Au2ZnSiS3Te (Cm)

Au2ZnSiS3Te was built from Cu2CdSiS3Te (Cm) by replacing Cu by Au, then replacing Cd by Zn.

We optimised the atoms and lattice with plane-wave PBEsol in GPAW, keeping the symmetry. We then ran the hybrid HSE06 (VASP), r2SCAN (VASP) and SCAN+rVV10 (VASP) on the result.

Computing times, on virtual CPUs of a shared AMD EPYC server
Method | k-points | One run
PBEsol (GPAW) | 7×7×6 | 3.4 min on 6 CPUs
r2SCAN (VASP) | 7×7×6 | not given
SCAN+rVV10 (VASP) | 7×7×6 | not given
HSE06 (VASP) | 4×4×4 | not given
One run is the wall time to compute the 8-atom cell from scratch, at fixed geometry with those k-points, plus any analysis of its bands, orbitals and charges, which differs between methods.

Spin-orbit coupling is left out of the properties listed below, though the crystal holds Te. The formation energy's elemental references include the S8 molecule. SCAN+rVV10 is the meta-GGA SCAN with nonlocal correlation for dispersion forces. SCAN+rVV10 typically makes a semiconductor's gap 0.8 eV too narrow.

data_Au2ZnSiS3Te
_symmetry_space_group_name_H-M 'Cm'
_symmetry_Int_Tables_number 8
_cell_length_a 8.347
_cell_length_b 7.702
_cell_length_c 6.77
_cell_angle_alpha 90
_cell_angle_beta 125.9
_cell_angle_gamma 90
loop_
_atom_site_label
_atom_site_fract_x
_atom_site_fract_y
_atom_site_fract_z
Si1 0.9668 0 0.4927
S1 0.8221 0 0.666
S2 0.3979 0.2734 0.2599
Au1 0.0542 0.1969 0.0001
Zn1 0.3535 0 0.3849
Te1 0.3418 0 0.7562

Si has 3 S at 2.12 to 2.19 and 1 Te at 2.54 Å.

Band gap (eV): PBEsol gives 0.33, HSE06 gives 1.08, r2SCAN gives 0.63, SCAN+rVV10 gives 0.51
Formation energy (eV/atom): PBEsol gives −0.240
Volume per atom (Å³): PBEsol gives 22.04
Harmonic-mean electron mass (m_e): PBEsol gives 0.374
Harmonic-mean hole mass (m_e): PBEsol gives 0.48

In PBEsol the gap is indirect; the valence edge is mainly Au d, S p and Te p. The machine-learned potential PET-OMat-S has no result, as it relaxes the parent to another structure.